Sc2Al2BiSb (I4mm)

This crystal was built from Sc2Ti2BiSb (I4mm) by replacing Ti by Al.

r2SCAN: meta-GGA DFT, gave the structure
PBEsol: plane-wave DFT, relaxed for itself
PET-OMat-S: machine-learned potential, relaxed for itself

Computing times, on virtual CPUs of a shared Intel Xeon server
Method | k-points | One run
r2SCAN | 10×10×10 | 2.3 min on 1 CPU
PBEsol | 10×10×10 | 78 s on 1 CPU
r2SCAN+rVV10 | 10×10×10 | 2 min on 1 CPU
PET-OMat-S | n/a | under 1 s on 1 CPU
One run is the wall time to compute the 6-atom cell from scratch, at fixed geometry with those k-points, plus any analysis of its bands, orbitals and charges, which differs between methods.

The density of states is a broadened average over interpolated bands, and can be 20% or more from the value at the Fermi level itself.

The crystal is tetragonal (I4mm). Its primitive cell in POSCAR format:
Sc2Al2BiSb
1.0
0 -4.3134 0
-4.3134 0 0
2.1567 -2.1567 -7.227
Sc Al Sb Bi
2 2 1 1
Direct
0.0395 0.9605 0.921
0.3003 0.6997 0.3995
0.6685 0.8315 0.663
0.1685 0.3315 0.663
0.5142 0.4858 0.9716
0.8281 0.1719 0.3438

At 0 K, r2SCAN finds no imaginary vibration at the zone centre.

Property | r2SCAN | PBEsol | PET-OMat-S
Formation energy (eV/atom) | −0.492 | −0.481 | −0.415
Volume per atom (Å³) | 22.41 | 21.80 | 22.75
Bulk modulus (GPa) | n/a | n/a | 59
Density of states at E_F (states/eV per atom) | 0.40 | 0.43 | n/a
Highest phonon at Γ (cm⁻¹) | 312 | 310 | 291

It has no band gap in r2SCAN.